Computed properties of MoReS3Se (P2/m)

The starting structure is that of MoS2 (P6_3/mmc), with 1/4 of the S replaced by Se and 1/2 of the Mo replaced by Re in one ordered arrangement.

Method
Structure relaxed by r2SCAN+D3(BJ) in our DFT code. Also run on that structure: the hybrid HSE06+D3(BJ) (our DFT code). Relaxed separately: rVV10 (our DFT code).

Computing times, on virtual CPUs of a shared AMD EPYC server
Method | k-points | One run
r2SCAN+D3(BJ) (our DFT code) | 5×9×3 | 75 s on 1 CPU
r2SCAN+D3(BJ) (GPAW) | 5×9×3 | not given
rVV10 (our DFT code) | 5×9×3 | 56 s on 1 CPU
r2SCAN (our DFT code) | 5×9×3 | 59 s on 2 CPUs
v2-sregTM (VASP) | 5×9×3 | not given
HSE06+D3(BJ) (our DFT code) | 5×9×3 | 1.7 min on 6 CPUs
PBEsol+DMFT (w2dynamics) | 12×6×4 | not given
One run is the wall time to compute the 12-atom cell from scratch, at fixed geometry with those k-points, plus any analysis of its bands, orbitals and charges, which differs between methods. DMFT's k-points and times are for primitive cells, which can have fewer atoms, and one run covers its bands and all the iterations of its loop.

The formation energy's elemental references include the S8 molecule. HSE06+D3(BJ) tends to make a metal's bands too wide and its moments too large, so a GGA is often nearer to measurement. The density of states is a broadened average over interpolated bands, and can be 20% or more from the value at the Fermi level itself.

Structure
data_MoReS3Se
_symmetry_space_group_name_H-M 'P2/m'
_symmetry_Int_Tables_number 10
_cell_length_a 5.584
_cell_length_b 3.165
_cell_length_c 12.468
_cell_angle_alpha 90
_cell_angle_beta 90.04
_cell_angle_gamma 90
loop_
_atom_site_label
_atom_site_fract_x
_atom_site_fract_y
_atom_site_fract_z
S1 0.1687 0.5 0.3841
S2 0.3317 0 0.6287
S3 0.167 0.5 0.1266
Se1 0.6665 0 0.1226
Mo1 0.3131 0 0.2551
Re1 0.1414 0.5 0.7444

Properties
Property | Method and value
Formation energy (eV/atom) | r2SCAN+D3(BJ) gives −0.690, rVV10 gives −0.595
Volume per atom (Å³) | r2SCAN+D3(BJ) gives 18.36, rVV10 gives 19.06
Bulk modulus (GPa) | rVV10 gives 50
Density of states within 0.4 eV of E_F (states/eV per atom) | r2SCAN+D3(BJ) gives 0.41, HSE06+D3(BJ) gives 0.33, rVV10 gives 0.46
Shear modulus (GPa) | rVV10 gives 29
Highest phonon at Γ (cm⁻¹) | rVV10 gives 388

It has no band gap in r2SCAN+D3(BJ), and the states at the Fermi level are mainly Re d and Mo d. It has none in HSE06+D3(BJ) either. Dynamical mean-field theory (PBEsol+DMFT in w2dynamics; U = 3.2 eV and J = 0.53 eV on Mo d; a static U of 3 eV on S p and 3 eV on Se p) describes the paramagnet at 600 K. Such results depend on U and J, and some true Mott insulators stay metals. The paramagnet is a Fermi liquid. It has a mass enhancement of 1.0 and no large unscreened d moment.

Stability
At 0 K, rVV10 finds no imaginary vibration at the zone centre.